ZrTi3Te12 (Cm)

This crystal was derived from ZrTe3 (P21/m) by replacing 75% of the Zr by Ti in an ordered pattern.

We optimised the atoms and lattice with plane-wave r2SCAN+D3(BJ) in our DFT code, keeping the symmetry. We then ran the hybrid HSE06+D3(BJ) (our DFT code) on the result. For comparison we relaxed it with rVV10 (our DFT code).

Computing times, on virtual CPUs of a shared AMD EPYC server
Method | k-points | One run
r2SCAN+D3(BJ) (our DFT code) | 5×5×5 | 3.4 min on 2 CPUs
r2SCAN+D3(BJ) (VASP) | 5×5×5 | not given
rVV10 (our DFT code) | 5×5×5 | 4.9 min on 2 CPUs
r2SCAN (our DFT code) | 5×5×5 | 2.7 min on 2 CPUs
HSE06+D3(BJ) (our DFT code) | 5×5×5 | 1.8 min on 16 CPUs
HSEsol (our DFT code) | 5×5×5 | 1.8 min on 16 CPUs
One run is the wall time to compute the 16-atom cell from scratch, at fixed geometry with those k-points, plus any analysis of its bands, orbitals and charges, which differs between methods.

HSE06+D3(BJ) tends to make a metal's bands too wide and its moments too large, so a GGA is often nearer to measurement. The density of states is a broadened average over interpolated bands, and can be 20% or more from the value at the Fermi level itself.

Property | Method and value
Formation energy (eV/atom) | r2SCAN+D3(BJ) gives −0.639, rVV10 gives −0.486
Volume per atom (Å³) | r2SCAN+D3(BJ) gives 27.70, rVV10 gives 29.00
Density of states within 0.4 eV of E_F (states/eV per atom) | r2SCAN+D3(BJ) gives 0.32, HSE06+D3(BJ) gives 0.24, rVV10 gives 0.40

It has no band gap in r2SCAN+D3(BJ), and the states at the Fermi level are mainly Te p and Ti d. It has none in HSE06+D3(BJ) or HSEsol either.

Its r2SCAN+D3(BJ) energy of mixing from ZrTe3 and TiTe3 in the P21/m structure is +7 meV/atom.

The crystal is monoclinic (Cm). Its primitive cell in POSCAR format:
ZrTi3Te12
1.0
-5.8689 -3.7999 0.0059
5.8689 -3.7999 -0.0059
-1.3998 -3.7999 9.9398
Ti Zr Te
3 1 12
Direct
0.3525 0.5645 0.3331
0.148 0.9356 0.6667
0.6478 0.4354 0.6667
0.8523 0.0639 0.3338
0.1803 0.2442 0.8255
0.6812 0.7467 0.8221
0.3322 0.2603 0.1721
0.8176 0.7457 0.1721
0.9091 0.5073 0.8336
0.4121 0.0071 0.8308
0.5821 0.99 0.1641
0.0959 0.5038 0.1641
0.0299 0.7651 0.455
0.5276 0.267 0.4554
0.4586 0.7244 0.5525
0.973 0.2389 0.5525